Relaxed structures: Ga2PAs

Films of Ga2PAs with (11-20) faces were cut to different thicknesses. Each has the bulk's composition, and bare surfaces. Indices refer to the conventional cell of the ordered crystal (R3m). On the cubic axes of the simpler crystal in which P and As aren't told apart, (11-20) is of the type {110}. The in-plane lattice was held at the bulk's, and all atoms relaxed.

The (11-20) surface of Ga2PAs (R3m), 3.9 Å film, relaxed in LDA:
8
Lattice="6.7321 0.002 0 -2.2448 6.345 0 0 0 14.9435" pbc="T T F"
As -0.928 5.442 6.198
P 3.567 2.266 6.363
Ga 3.234 0.144 7.199
Ga 5.448 3.294 7.209
Ga 6.571 0.121 7.734
Ga 2.112 3.316 7.745
P 2.445 5.439 8.581
As 0.194 2.269 8.745

The (11-20) surface of Ga2PAs (R3m), 5.8 Å film, relaxed in LDA:
12
Lattice="6.7321 0.002 0 -2.2448 6.345 0 0 0 16.887" pbc="T T F"
As -1.121 5.595 6.217
P 3.381 2.382 6.34
Ga 5.439 3.289 6.831
Ga 3.257 0.138 6.884
As 0.191 2.275 8.444
Ga 2.503 3.068 8.444
P 2.432 5.443 8.444
Ga -2.049 6.182 8.444
Ga 3.257 0.138 10.003
Ga 5.439 3.289 10.056
P 3.381 2.382 10.547
As -1.121 5.595 10.67

The (11-20) surface of Ga2PAs (R3m), 7.8 Å film, relaxed in LDA:
16
Lattice="6.7321 0.002 0 -2.2448 6.345 0 0 0 18.8305" pbc="T T F"
As -1.117 5.592 6.166
P 3.377 2.386 6.367
Ga 5.402 3.332 6.928
Ga 3.199 0.161 6.979
Ga -2.14 6.244 8.287
Ga 2.427 3.124 8.378
As 0.136 2.311 8.505
P 2.382 5.482 8.478
As -0.986 5.484 10.325
P 3.505 2.309 10.353
Ga -1.017 3.072 10.543
Ga 1.304 6.297 10.453
Ga 6.525 0.16 11.903
Ga 2.077 3.334 11.852
P 2.254 5.558 12.463
As 0.006 2.419 12.664

The (11-20) surface of Ga2PAs (R3m), 9.7 Å film, relaxed in LDA:
20
Lattice="6.7321 0.002 0 -2.2448 6.345 0 0 0 20.774" pbc="T T F"
As -1.151 5.623 6.194
P 3.341 2.404 6.379
Ga 5.372 3.35 6.889
Ga 3.178 0.179 6.979
Ga -2.146 6.253 8.342
As 0.131 2.319 8.427
Ga 2.415 3.127 8.415
P 2.374 5.485 8.466
P 3.461 2.337 10.387
Ga -1.06 3.101 10.387
As -1.029 5.519 10.387
Ga 1.278 6.317 10.387
As 0.131 2.319 12.347
P 2.374 5.485 12.308
Ga 2.415 3.127 12.359
Ga -2.146 6.253 12.432
Ga 3.178 0.179 13.796
Ga 5.372 3.35 13.885
P 3.341 2.404 14.395
As -1.151 5.623 14.58
